Relaxed structures: NiSi2

The outermost plane of Si on both faces of a (111) film of NiSi2 was replaced by V, Cu or W. The film has 9 atoms in its cell. They relaxed, at the in-plane lattice that an earlier step gave it.

A (111) film of NiSi2, about 9 Å thick, relaxed in PBEsol (GPAW):
9
Lattice="3.8177 0 0 -1.9089 3.3063 0 0 0 20.7803" pbc="T T F"
Si 0 0 6.613
Ni 0 2.204 7.309
Si 1.909 1.102 8.029
Si 0 2.204 9.609
Ni 1.909 1.102 10.39
Si 0 0 11.171
Si 1.909 1.102 12.751
Ni 0 0 13.471
Si 0 2.204 14.167

A (111) film of NiSi2, about 9 Å thick, with V for the outermost Si, spin-polarized, relaxed in PBEsol (GPAW):
9
Lattice="3.8177 0 0 -1.9089 3.3063 0 0 0 20.5619" pbc="T T F"
V 0 0 6.41
Ni 0 2.204 7.229
Si 1.909 1.102 7.891
Si 0 2.204 9.517
Ni 1.909 1.102 10.281
Si 0 0 11.045
Si 1.909 1.102 12.671
Ni 0 0 13.333
V 0 2.204 14.152

A (111) film of NiSi2, about 9 Å thick, with Cu for the outermost Si, relaxed in PBEsol (GPAW):
9
Lattice="3.8177 0 0 -1.9089 3.3063 0 0 0 20.5619" pbc="T T F"
Cu 0 0 6.617
Ni 0 2.204 7.391
Si 1.909 1.102 7.777
Si 0 2.204 9.58
Ni 1.909 1.102 10.281
Si 0 0 10.982
Si 1.909 1.102 12.785
Ni 0 0 13.17
Cu 0 2.204 13.945

A (111) film of NiSi2, about 9 Å thick, with W for the outermost Si, relaxed in PBEsol (GPAW):
9
Lattice="3.8177 0 0 -1.9089 3.3063 0 0 0 20.5619" pbc="T T F"
W 0 0 6.322
Ni 0 2.204 7.271
Si 1.909 1.102 7.86
Si 0 2.204 9.544
Ni 1.909 1.102 10.281
Si 0 0 11.018
Si 1.909 1.102 12.701
Ni 0 0 13.291
W 0 2.204 14.24
